Relaxed structures: LuOs2Si2

Biaxial strain was applied to LuOs2Si2 in the (100) plane. Positive strain is tensile. The atoms and the rest of the lattice relaxed, so that the only stress is the imposed one.

LuOs2Si2 (I4/mmm), relaxed in r2SCAN (VASP):
{"group": "I4/mmm", "cell": {"a": 4.153, "c": 9.47}, "sites": [["Lu", "2a", 0, 0, 0], ["Os", "4d", 0, 0.5, 0.25], ["Si", "4e", 0, 0, 0.3723]]}

LuOs2Si2 (I4/mmm), -3% biaxial strain in the (100) plane, relaxed in r2SCAN (VASP):
{"group": "Immm", "cell": {"a": 4.029, "b": 4.266, "c": 9.185}, "sites": [["Lu", "2a", 0, 0, 0], ["Os", "4j", 0, 0.5, 0.2552], ["Si", "4i", 0, 0, 0.3725]]}

LuOs2Si2 (I4/mmm), -3% biaxial strain in the (100) plane, relaxed in PBEsol (VASP):
{"group": "Immm", "cell": {"a": 3.987, "b": 4.231, "c": 9.25}, "sites": [["Lu", "2a", 0, 0, 0], ["Os", "4j", 0, 0.5, 0.2558], ["Si", "4i", 0, 0, 0.3744]]}

LuOs2Si2 (I4/mmm), -1.5% biaxial strain in the (100) plane, relaxed in r2SCAN (VASP):
{"group": "Immm", "cell": {"a": 4.091, "b": 4.211, "c": 9.327}, "sites": [["Lu", "2a", 0, 0, 0], ["Os", "4j", 0, 0.5, 0.2527], ["Si", "4i", 0, 0, 0.3723]]}

LuOs2Si2 (I4/mmm), -1.5% biaxial strain in the (100) plane, relaxed in PBEsol (VASP):
{"group": "Immm", "cell": {"a": 4.049, "b": 4.167, "c": 9.393}, "sites": [["Lu", "2a", 0, 0, 0], ["Os", "4j", 0, 0.5, 0.2527], ["Si", "4i", 0, 0, 0.3748]]}

LuOs2Si2 (I4/mmm), +1.5% biaxial strain in the (100) plane, relaxed in r2SCAN (VASP):
{"group": "Immm", "cell": {"a": 4.102, "b": 4.216, "c": 9.611}, "sites": [["Lu", "2a", 0, 0, 0], ["Os", "4j", 0, 0.5, 0.2525], ["Si", "4i", 0, 0, 0.3721]]}

LuOs2Si2 (I4/mmm), +1.5% biaxial strain in the (100) plane, relaxed in PBEsol (VASP):
{"group": "Immm", "cell": {"a": 4.054, "b": 4.172, "c": 9.679}, "sites": [["Lu", "2a", 0, 0, 0], ["Os", "4j", 0, 0.5, 0.2527], ["Si", "4i", 0, 0, 0.3749]]}

LuOs2Si2 (I4/mmm), +3% biaxial strain in the (100) plane, relaxed in r2SCAN (VASP):
{"group": "Immm", "cell": {"a": 4.049, "b": 4.278, "c": 9.753}, "sites": [["Lu", "2a", 0, 0, 0], ["Os", "4j", 0, 0.5, 0.2552], ["Si", "4i", 0, 0, 0.3717]]}

LuOs2Si2 (I4/mmm), +3% biaxial strain in the (100) plane, relaxed in PBEsol (VASP):
{"group": "Immm", "cell": {"a": 3.997, "b": 4.234, "c": 9.822}, "sites": [["Lu", "2a", 0, 0, 0], ["Os", "4j", 0, 0.5, 0.2554], ["Si", "4i", 0, 0, 0.3747]]}

LuOs2Si2 (I4/mmm), +3% biaxial strain in the (100) plane, other dimensions held, relaxed in r2SCAN (VASP):
{"group": "Immm", "cell": {"a": 4.154, "b": 4.278, "c": 9.753}, "sites": [["Lu", "2a", 0, 0, 0], ["Os", "4j", 0, 0.5, 0.2527], ["Si", "4i", 0, 0, 0.3691]]}

LuOs2Si2 (I4/mmm), +3% biaxial strain in the (100) plane, other dimensions held, relaxed in PBEsol (VASP):
{"group": "Immm", "cell": {"a": 4.11, "b": 4.234, "c": 9.822}, "sites": [["Lu", "2a", 0, 0, 0], ["Os", "4j", 0, 0.5, 0.2527], ["Si", "4i", 0, 0, 0.3722]]}
